Orthorhombic Ag3Zn3Ge2 from first principles

This crystal was derived from Ag3Zn3Sn2 (Pmm2; itself made from Ag3Sn by substitution) by replacing Sn by Ge.

We optimised the atoms and lattice with plane-wave r2SCAN, keeping the symmetry. For comparison we relaxed it with PBE and the machine-learned potential PET-OMat-S.

Computing times, on virtual CPUs of a shared Intel Xeon (Granite Rapids) server
Method | k-points | One run
r2SCAN | 8×6×7 | 3.9 min on 2 CPUs
PBE | 8×6×7 | 3.2 min on 1 CPU
r2SCAN+SOC | 8×6×7 | 12 min on 2 CPUs
PET-OMat-S | n/a | under 1 s on 1 CPU
One run is the wall time to compute the 8-atom cell from scratch, at fixed geometry with those k-points, plus any analysis of its bands, orbitals and charges, which differs between methods.

The density of states is a broadened average over interpolated bands, and can be 20% or more from the value at the Fermi level itself.

data_Ag3Zn3Ge2
_symmetry_space_group_name_H-M 'Pmm2'
_symmetry_Int_Tables_number 25
_cell_length_a 4.595
_cell_length_b 5.799
_cell_length_c 4.968
_cell_angle_alpha 90
_cell_angle_beta 90
_cell_angle_gamma 90
loop_
_atom_site_label
_atom_site_fract_x
_atom_site_fract_y
_atom_site_fract_z
Zn1 0.5 0 0.3341
Zn2 0 0.2496 0.161
Ag1 0 0.5 0.6607
Ag2 0.5 0.2445 0.8531
Ge1 0 0 0.6469
Ge2 0.5 0.5 0.3301

Property | r2SCAN | PBE | PET-OMat-S
Formation energy (eV/atom) | 0.167 | 0.100 | 0.082
Volume per atom (Å³) | 16.54 | 17.23 | 17.20
Bulk modulus (GPa) | n/a | n/a | 74
Density of states at E_F (states/eV per atom) | 0.30 | 0.35 | n/a

It has no band gap in r2SCAN, and the states at the Fermi level are mainly Ge p and Zn s.

At 0 K, PET-OMat-S finds no imaginary vibration in a supercell of 64 atoms. In r2SCAN it is unstable against its elements.